Zr2FeB2 (P4/mbm)

The starting structure is that of Ta2FeB2 (P4/mbm), with Ta replaced by Zr.

PBE: plane-wave DFT (VASP), gave the structure
SevenNet-0: machine-learned potential, relaxed for itself

Computing times, on virtual CPUs of a shared server
Method | k-points | One run
PBE (VASP) | 6×6×10 | not given
r2SCAN (GPAW) | 6×6×10 | 8.9 min on 8 CPUs
SevenNet-0 | n/a | under 1 s on 1 CPU
One run is the wall time to compute the 10-atom cell from scratch, at fixed geometry with those k-points, plus any analysis of its bands, orbitals and charges, which differs between methods.

The density of states is a broadened average over interpolated bands, and can be 20% or more from the value at the Fermi level itself. Bulk Zr2FeB2 was computed with parallel spins. At its relaxed geometry under PBE, one antiparallel start ends within 15 meV per magnetic atom, so the true order is left open.

The crystal is tetragonal (P4/mbm). Its primitive cell in POSCAR format:
Zr2FeB2
1.0
6.0721 0 0
0 6.0721 0
0 0 3.4444
B Fe Zr
4 2 4
Direct
0.1059 0.6059 0
0.8941 0.3941 0
0.6059 0.8941 0
0.3941 0.1059 0
0.5 0.5 0
0 0 0
0.6833 0.1833 0.5
0.3167 0.8167 0.5
0.1833 0.3167 0.5
0.8167 0.6833 0.5

At 0 K, SevenNet-0 finds almost no stiffness against one strain.

Property | PBE | SevenNet-0
Formation energy (eV/atom) | −0.609 | −0.542
Density of states within 0.4 eV of E_F (states/eV per atom) | 0.42 | n/a